Trigonal Nb5Re2 from first principles

This crystal was derived from Nb5Mo2 (R-3m) by replacing Mo by Re.

How was it computed?
Structure relaxed by r2SCAN in the program VASP. Relaxed separately: PBEsol (VASP) and the machine-learned potential PET-OMat-S.

Computing times, on virtual CPUs of a shared Intel Xeon server
Method | k-points | One run
r2SCAN (VASP) | 9×9×9 | not given
r2SCAN (GPAW) | 9×9×9 | 9.2 min on 8 CPUs
PBEsol (VASP) | 9×9×9 | not given
MS-PBEl (VASP) | 9×9×9 | not given
PET-OMat-S | n/a | under 1 s on 1 CPU
One run is the wall time to compute the 7-atom cell from scratch, at fixed geometry with those k-points, plus any analysis of its bands, orbitals and charges, which differs between methods.

The density of states is a broadened average over interpolated bands, and can be 20% or more from the value at the Fermi level itself.

Where are the atoms?
Trigonal, R-3m (No. 166, hexagonal axes), with a = 4.548 Å, c = 19.810 Å
Nb 3a (0, 0, 0), 6c (0, 0, 0.1456), 6c (0, 0, 0.4247)
Re 6c (0, 0, 0.2856)

What does the calculation predict?
Formation energy (eV/atom): r2SCAN gives −0.270, PBEsol gives −0.224, PET-OMat-S gives −0.202
Volume per atom (Å³): r2SCAN gives 16.90, PBEsol gives 16.52, PET-OMat-S gives 17.22
Bulk modulus (GPa): PET-OMat-S gives 222
Density of states at E_F (states/eV per atom): r2SCAN gives 0.51, PBEsol gives 0.53

It has no band gap in r2SCAN, and the states at the Fermi level are mainly Nb d.

What is known of its stability?
At 0 K, PET-OMat-S finds no imaginary vibration in a supercell of 56 atoms.